Relaxed structures: LiAgMoO4

Films of LiAgMoO4 with (100) faces were cut to different thicknesses. Each has the bulk's composition, and bare surfaces. The in-plane lattice was held at the bulk's, and all atoms relaxed.

LiAgMoO4 (I-4), relaxed in HSE06:
{"group": "I-4", "cell": {"a": 5.166, "c": 8.492}, "sites": [["Ag", "2b", 0, 0, 0.5], ["Li", "2a", 0, 0, 0], ["Mo", "2d", 0, 0.5, 0.75], ["O", "8g", 0.1594, 0.2742, 0.8711]]}

LiAgMoO4 (I-4), relaxed in r2SCAN+rVV10:
{"group": "I-4", "cell": {"a": 4.997, "c": 8.558}, "sites": [["Ag", "2b", 0, 0, 0.5], ["Li", "2a", 0, 0, 0], ["Mo", "2d", 0, 0.5, 0.75], ["O", "8g", 0.1689, 0.2652, 0.8701]]}

The (100) surface of LiAgMoO4 (I-4), 5.0 Å film, relaxed in HSE06:
14
Lattice="8.4926 0 0 0 5.1661 0 0 0 17.8303" pbc="T T F"
O 7.309 4.288 6.421
O 5.467 1.316 6.808
Mo 6.375 0.044 7.56
Ag 8.214 2.695 7.718
Li 4.468 2.51 7.842
O 5.257 4.119 8.41
O 7.496 0.777 8.746
O 3.249 1.807 9.084
O 1.011 3.63 9.42
Li 0.222 0.073 9.988
Ag 3.968 5.054 10.113
Mo 2.129 2.539 10.27
O 1.22 1.267 11.022
O 3.062 3.461 11.409

The (100) surface of LiAgMoO4 (I-4), 5.0 Å film, relaxed in PBEsol:
14
Lattice="8.5143 0 0 0 5.0351 0 0 0 17.8303" pbc="T T F"
O 7.542 4.164 6.6
O 5.571 1.264 6.742
Mo 6.441 0.032 7.63
Li 4.407 2.412 7.643
Ag 8.11 2.582 7.991
O 5.241 3.941 8.336
O 3.13 1.738 8.849
O 7.388 0.779 8.982
O 0.984 3.612 9.494
Ag 3.853 4.971 9.839
Li 0.15 0.105 10.188
Mo 2.183 2.486 10.201
O 1.314 1.254 11.088
O 3.285 3.389 11.231

The (100) surface of LiAgMoO4 (I-4), 5.0 Å film, relaxed in r2SCAN:
14
Lattice="8.5115 0 0 0 5.078 0 0 0 17.8303" pbc="T T F"
O 7.506 4.229 6.548
O 5.56 1.298 6.761
Mo 6.425 0.037 7.606
Li 4.396 2.447 7.66
Ag 8.16 2.605 7.914
O 5.238 3.984 8.321
O 7.4 0.77 8.94
O 3.144 1.769 8.89
O 0.982 3.633 9.509
Ag 3.905 5.012 9.916
Li 0.141 0.092 10.17
Mo 2.17 2.502 10.224
O 1.304 1.241 11.07
O 3.25 3.388 11.282

The (100) surface of LiAgMoO4 (I-4), 5.0 Å film, relaxed in r2SCAN+rVV10:
14
Lattice="8.5584 0 0 0 4.9972 0 0 0 17.8303" pbc="T T F"
O 7.592 4.16 6.601
O 5.606 1.266 6.764
Mo 6.467 0.022 7.636
Li 4.388 2.392 7.607
Ag 8.214 2.539 7.979
O 5.276 3.872 8.316
O 3.11 1.744 8.822
O 7.39 0.755 9.008
O 0.996 3.624 9.514
Ag 3.935 4.957 9.851
Li 0.108 0.107 10.223
Mo 2.188 2.477 10.195
O 1.327 1.232 11.067
O 3.313 3.336 11.229

The (100) surface of LiAgMoO4 (I-4), 7.6 Å film, relaxed in HSE06:
21
Lattice="8.4926 0 0 0 5.1661 0 0 0 20.348" pbc="T T F"
O 7.335 4.268 6.437
O 5.468 1.291 6.76
Mo 6.366 0.029 7.543
Li 4.434 2.493 7.752
Ag 8.206 2.674 7.756
O 5.222 4.094 8.358
O 7.457 0.779 8.742
O 3.167 1.781 8.984
O 1.124 3.756 9.362
Li 0.019 0 10.174
Ag 4.311 0 10.174
Mo 2.147 2.583 10.174
O 1.124 1.41 10.985
O 3.167 3.385 11.364
O 7.457 4.388 11.606
O 5.222 1.072 11.99
Ag 8.206 2.492 12.592
Li 4.434 2.673 12.596
Mo 6.366 5.137 12.805
O 5.468 3.875 13.588
O 7.335 0.898 13.911

The (100) surface of LiAgMoO4 (I-4), 7.6 Å film, relaxed in PBEsol:
21
Lattice="8.5143 0 0 0 5.0351 0 0 0 20.348" pbc="T T F"
O 7.419 4.172 6.519
O 5.493 1.297 6.747
Mo 6.393 0.067 7.603
Li 4.394 2.439 7.729
Ag 8.142 2.652 7.903
O 5.217 3.991 8.392
O 7.448 0.831 8.854
O 3.201 1.673 8.993
O 1.147 3.68 9.32
Li 0.046 0 10.174
Ag 4.37 0 10.174
Mo 2.178 2.518 10.174
O 1.147 1.355 11.028
O 3.201 3.362 11.355
O 7.448 4.204 11.494
O 5.217 1.044 11.956
Ag 8.142 2.383 12.445
Li 4.394 2.596 12.619
Mo 6.393 4.968 12.745
O 5.493 3.738 13.601
O 7.419 0.863 13.828

The (100) surface of LiAgMoO4 (I-4), 7.6 Å film, relaxed in r2SCAN:
21
Lattice="8.5115 0 0 0 5.078 0 0 0 20.348" pbc="T T F"
O 7.412 4.228 6.491
O 5.505 1.326 6.74
Mo 6.384 0.067 7.574
Li 4.388 2.474 7.693
Ag 8.172 2.665 7.874
O 5.204 4.03 8.346
O 7.432 0.813 8.837
O 3.201 1.723 8.974
O 1.151 3.721 9.35
Li 0.029 0 10.174
Ag 4.358 0 10.174
Mo 2.181 2.539 10.174
O 1.151 1.357 10.998
O 3.201 3.355 11.374
O 7.432 4.265 11.511
O 5.204 1.048 12.002
Ag 8.172 2.413 12.474
Li 4.388 2.604 12.655
Mo 6.384 5.011 12.774
O 5.505 3.752 13.608
O 7.412 0.85 13.857

The (100) surface of LiAgMoO4 (I-4), 7.6 Å film, relaxed in r2SCAN+rVV10:
21
Lattice="8.5584 0 0 0 4.9972 0 0 0 20.348" pbc="T T F"
O 7.471 4.179 6.525
O 5.544 1.331 6.749
Mo 6.418 0.081 7.599
Li 4.381 2.441 7.675
Ag 8.222 2.637 7.923
O 5.232 3.957 8.352
O 7.443 0.82 8.886
O 3.218 1.687 8.968
O 1.175 3.684 9.352
Li 0.022 0 10.174
Ag 4.405 0 10.174
Mo 2.203 2.499 10.174
O 1.175 1.314 10.996
O 3.218 3.31 11.38
O 7.443 4.178 11.462
O 5.232 1.04 11.996
Ag 8.222 2.361 12.425
Li 4.381 2.556 12.673
Mo 6.418 4.916 12.749
O 5.544 3.667 13.599
O 7.471 0.818 13.823

The (100) surface of LiAgMoO4 (I-4), 10.1 Å film, relaxed in HSE06:
28
Lattice="8.4926 0 0 0 5.1661 0 0 0 22.8657" pbc="T T F"
O 7.314 4.271 6.396
O 5.458 1.302 6.729
Mo 6.356 0.037 7.506
Li 4.434 2.505 7.728
Ag 8.198 2.684 7.715
O 5.216 4.11 8.334
O 7.458 0.783 8.697
O 3.166 1.777 8.955
O 1.124 3.762 9.318
Li 0.014 0.006 10.121
Mo 2.143 2.59 10.137
Ag 4.286 0.013 10.163
O 1.111 1.418 10.949
O 3.169 3.399 11.312
O 7.415 4.35 11.553
O 5.357 1.165 11.916
Ag 0.04 2.57 12.702
Li 4.261 2.577 12.745
Mo 6.39 5.159 12.729
O 5.371 3.987 13.547
O 7.412 0.806 13.911
O 3.212 1.8 14.168
O 0.97 3.64 14.532
Li 0.188 0.078 15.137
Ag 3.952 5.065 15.151
Mo 2.109 2.546 15.359
O 1.212 1.281 16.137
O 3.068 3.478 16.47

The (100) surface of LiAgMoO4 (I-4), 10.1 Å film, relaxed in PBEsol:
28
Lattice="8.5143 0 0 0 5.0351 0 0 0 22.8657" pbc="T T F"
O 7.42 4.162 6.532
O 5.491 1.289 6.749
Mo 6.386 0.057 7.608
Li 4.384 2.434 7.717
Ag 8.12 2.633 7.918
O 5.207 3.983 8.391
O 7.429 0.815 8.873
O 3.161 1.676 8.961
O 1.127 3.7 9.312
Li 0.032 0.006 10.196
Ag 4.327 0.045 10.159
Mo 2.163 2.536 10.156
O 1.13 1.381 11.03
O 3.224 3.388 11.294
O 7.481 4.164 11.572
O 5.387 1.137 11.836
Ag 0.07 2.472 12.706
Li 4.289 2.511 12.67
Mo 6.42 5.017 12.71
O 5.384 3.852 13.553
O 7.419 0.842 13.904
O 3.172 1.702 13.993
O 0.949 3.57 14.474
Ag 3.863 4.919 14.948
Li 0.127 0.083 15.148
Mo 2.128 2.461 15.258
O 1.233 1.229 16.117
O 3.162 3.391 16.334

The (100) surface of LiAgMoO4 (I-4), 10.1 Å film, relaxed in r2SCAN:
28
Lattice="8.5115 0 0 0 5.078 0 0 0 22.8657" pbc="T T F"
O 7.404 4.213 6.491
O 5.497 1.314 6.73
Mo 6.371 0.054 7.567
Li 4.376 2.467 7.671
Ag 8.152 2.648 7.88
O 5.188 4.021 8.338
O 7.41 0.797 8.84
O 3.166 1.721 8.937
O 1.143 3.748 9.321
Mo 2.168 2.562 10.142
Li 0.027 0.014 10.171
Ag 4.324 0.044 10.159
O 1.132 1.393 10.986
O 3.223 3.383 11.304
O 7.479 4.234 11.561
O 5.388 1.146 11.88
Ag 0.068 2.495 12.707
Li 4.283 2.525 12.695
Mo 6.424 5.055 12.724
O 5.398 3.869 13.545
O 7.421 0.818 13.929
O 3.155 1.742 14.026
O 0.933 3.596 14.528
Ag 3.897 4.969 14.986
Li 0.12 0.072 15.195
Mo 2.115 2.485 15.298
O 1.241 1.225 16.136
O 3.148 3.404 16.375

The (100) surface of LiAgMoO4 (I-4), 10.1 Å film, relaxed in r2SCAN+rVV10:
28
Lattice="8.5584 0 0 0 4.9972 0 0 0 22.8657" pbc="T T F"
O 7.469 4.154 6.56
O 5.54 1.309 6.756
Mo 6.402 0.058 7.617
Li 4.364 2.429 7.655
Ag 8.195 2.605 7.971
O 5.207 3.938 8.358
O 7.404 0.793 8.925
O 3.168 1.687 8.928
O 1.165 3.724 9.332
Mo 2.19 2.532 10.145
Li 0.026 0.02 10.198
Ag 4.367 0.067 10.163
O 1.157 1.364 10.995
O 3.255 3.348 11.301
O 7.534 4.148 11.564
O 5.436 1.135 11.871
Ag 0.088 2.431 12.702
Li 4.305 2.479 12.668
Mo 6.469 4.964 12.721
O 5.444 3.771 13.534
O 7.448 0.812 13.938
O 3.125 1.705 13.94
O 0.928 3.558 14.507
Ag 3.916 4.89 14.895
Li 0.085 0.07 15.211
Mo 2.122 2.441 15.248
O 1.261 1.19 16.109
O 3.19 3.342 16.305

The (100) surface of LiAgMoO4 (I-4), 12.6 Å film, relaxed in HSE06:
35
Lattice="8.4926 0 0 0 5.1661 0 0 0 25.3834" pbc="T T F"
O 7.311 4.272 6.365
O 5.454 1.302 6.698
Mo 6.351 0.037 7.476
Li 4.428 2.504 7.695
Ag 8.193 2.683 7.684
O 5.211 4.109 8.301
O 7.452 0.783 8.668
O 3.155 1.775 8.916
O 1.12 3.768 9.283
Li 0.013 0.01 10.091
Ag 4.277 0.017 10.128
Mo 2.137 2.593 10.1
O 1.104 1.428 10.919
O 3.169 3.4 11.273
O 7.418 4.345 11.524
O 5.362 1.171 11.873
Mo 6.392 0 12.692
Ag 0.026 2.583 12.692
Li 4.26 2.583 12.692
O 5.362 3.995 13.51
O 7.418 0.821 13.86
O 3.169 1.766 14.111
O 1.104 3.738 14.464
Mo 2.137 2.573 15.283
Ag 4.277 5.149 15.256
Li 0.013 5.156 15.293
O 1.12 1.398 16.1
O 3.155 3.391 16.467
O 7.452 4.383 16.715
O 5.211 1.057 17.082
Ag 8.193 2.483 17.7
Li 4.428 2.662 17.689
Mo 6.351 5.129 17.908
O 5.454 3.864 18.686
O 7.311 0.894 19.018

The (100) surface of LiAgMoO4 (I-4), 12.6 Å film, relaxed in PBEsol:
35
Lattice="8.5143 0 0 0 5.0351 0 0 0 25.3834" pbc="T T F"
O 7.414 4.163 6.529
O 5.485 1.29 6.749
Mo 6.381 0.059 7.606
Li 4.381 2.436 7.72
Ag 8.117 2.637 7.915
O 5.203 3.985 8.392
O 7.427 0.818 8.869
O 3.159 1.674 8.962
O 1.123 3.696 9.318
Li 0.026 0.005 10.191
Ag 4.305 0.032 10.16
Mo 2.159 2.529 10.158
O 1.128 1.374 11.031
O 3.216 3.376 11.305
O 7.44 4.163 11.544
O 5.366 1.154 11.824
Mo 6.403 0 12.692
Ag 0.044 2.518 12.692
Li 4.277 2.518 12.692
O 5.366 3.881 13.559
O 7.44 0.872 13.839
O 3.216 1.659 14.078
O 1.128 3.661 14.353
Mo 2.159 2.506 15.225
Li 0.026 5.03 15.192
Ag 4.305 5.003 15.223
O 1.123 1.339 16.065
O 3.159 3.361 16.422
O 7.427 4.217 16.515
O 5.203 1.05 16.991
Ag 8.117 2.398 17.468
Li 4.381 2.599 17.664
Mo 6.381 4.977 17.777
O 5.485 3.745 18.635
O 7.414 0.872 18.854

The (100) surface of LiAgMoO4 (I-4), 12.6 Å film, relaxed in r2SCAN:
35
Lattice="8.5115 0 0 0 5.078 0 0 0 25.3834" pbc="T T F"
O 7.393 4.213 6.475
O 5.486 1.313 6.72
Mo 6.364 0.054 7.555
Li 4.37 2.467 7.665
Ag 8.148 2.65 7.863
O 5.184 4.021 8.33
O 7.408 0.798 8.823
O 3.159 1.716 8.929
O 1.136 3.743 9.313
Ag 4.306 0.033 10.15
Mo 2.161 2.555 10.134
Li 0.02 0.013 10.154
O 1.124 1.388 10.978
O 3.212 3.374 11.302
O 7.445 4.23 11.525
O 5.38 1.171 11.849
Mo 6.413 0 12.692
Ag 0.045 2.539 12.692
Li 4.283 2.539 12.692
O 5.38 3.907 13.535
O 7.445 0.848 13.858
O 3.212 1.704 14.081
O 1.124 3.69 14.405
Mo 2.161 2.523 15.25
Ag 4.306 5.045 15.233
Li 0.02 5.065 15.229
O 1.136 1.335 16.07
O 3.159 3.362 16.455
O 7.408 4.28 16.561
O 5.184 1.057 17.054
Ag 8.148 2.428 17.52
Li 4.37 2.611 17.719
Mo 6.364 5.024 17.829
O 5.486 3.765 18.663
O 7.393 0.865 18.908

The (100) surface of LiAgMoO4 (I-4), 12.6 Å film, relaxed in r2SCAN+rVV10:
35
Lattice="8.5584 0 0 0 4.9972 0 0 0 25.3834" pbc="T T F"
O 7.452 4.154 6.555
O 5.524 1.307 6.766
Mo 6.393 0.058 7.621
Li 4.359 2.428 7.676
Ag 8.192 2.611 7.963
O 5.206 3.938 8.372
O 7.408 0.797 8.917
O 3.166 1.681 8.949
O 1.157 3.712 9.345
Li 0.018 0.017 10.192
Ag 4.345 0.042 10.178
Mo 2.179 2.52 10.163
O 1.146 1.352 11.009
O 3.233 3.335 11.331
O 7.483 4.148 11.525
O 5.423 1.173 11.848
Mo 6.453 0 12.692
Ag 0.059 2.499 12.692
Li 4.309 2.499 12.692
O 5.423 3.824 13.536
O 7.483 0.85 13.858
O 3.233 1.662 14.053
O 1.146 3.645 14.374
Mo 2.179 2.477 15.221
Li 0.018 4.98 15.191
Ag 4.345 4.955 15.205
O 1.157 1.285 16.038
O 3.166 3.316 16.434
O 7.408 4.201 16.466
O 5.206 1.06 17.011
Ag 8.192 2.386 17.421
Li 4.359 2.57 17.708
Mo 6.393 4.939 17.763
O 5.524 3.69 18.618
O 7.452 0.843 18.829
